Trigonal Pb3C5 from first principles

Pb3C5 was modelled from Pb3Ge5 (P3m1; itself made from Ge by substitution) by replacing Ge by C.

How was it computed?
Quantum ESPRESSO relaxed the cell in PBEsol, with GBRV 1.5 ultrasoft PBEsol pseudopotentials, cutoffs of 40 Ry for the orbitals and 320 Ry for the density, and Gaussian smearing of 0.1 eV.

Computing times, on virtual CPUs of a shared server
Method | k-points | One run
PBEsol (Quantum ESPRESSO) | 14×14×3 | 3.7 min on 4 CPUs
One run is the wall time to compute the 8-atom cell from scratch, at fixed geometry with those k-points, plus any analysis of its bands, orbitals and charges, which differs between methods.

An atom moved by 1.0 Å as the cell relaxed, so its bonds may not be those that it was built with. The cell's proportions changed by 37% as it relaxed. A machine-learned potential finds that this structure, once disturbed, distorts and gains at least 954 meV per atom. The density of states is a broadened average over interpolated bands, and can be 20% or more from the value at the Fermi level itself. The formation energy's elemental references include diamond-cubic C.

Where are the atoms?
{"space_group": "P3m1 (No. 156)", "abc_angstrom": [2.865, 2.865, 16.778], "angles": [90, 90, 120], "sites": [["C", "1a", 0, 0, 0.5834], ["C", "1a", 0, 0, 0.1616], ["C", "1b", 0.3333, 0.6667, 0.2778], ["C", "1c", 0.6667, 0.3333, 0.584], ["C", "1b", 0.3333, 0.6667, 0.1913], ["Pb", "1a", 0, 0, 0.3891], ["Pb", "1a", 0, 0, 0.0176], ["Pb", "1c", 0.6667, 0.3333, 0.7951]]}

What is known of its stability?
In PBEsol it is unstable against its elements.

What does the calculation predict?
Method | Formation energy (eV/atom) | Volume per atom (Å³) | Density of states at E_F (states/eV per atom)
PBEsol | 1.436 | 14.90 | 0.30

It has no band gap in PBEsol, and the states at the Fermi level are mainly C p and Pb p. Local-orbital PBE in the program CP2K disagrees on the volume per atom, giving 16.17 Å³. The machine-learned potential PET-MAD-S 1.6 has no result, as it relaxes the crystal to another structure.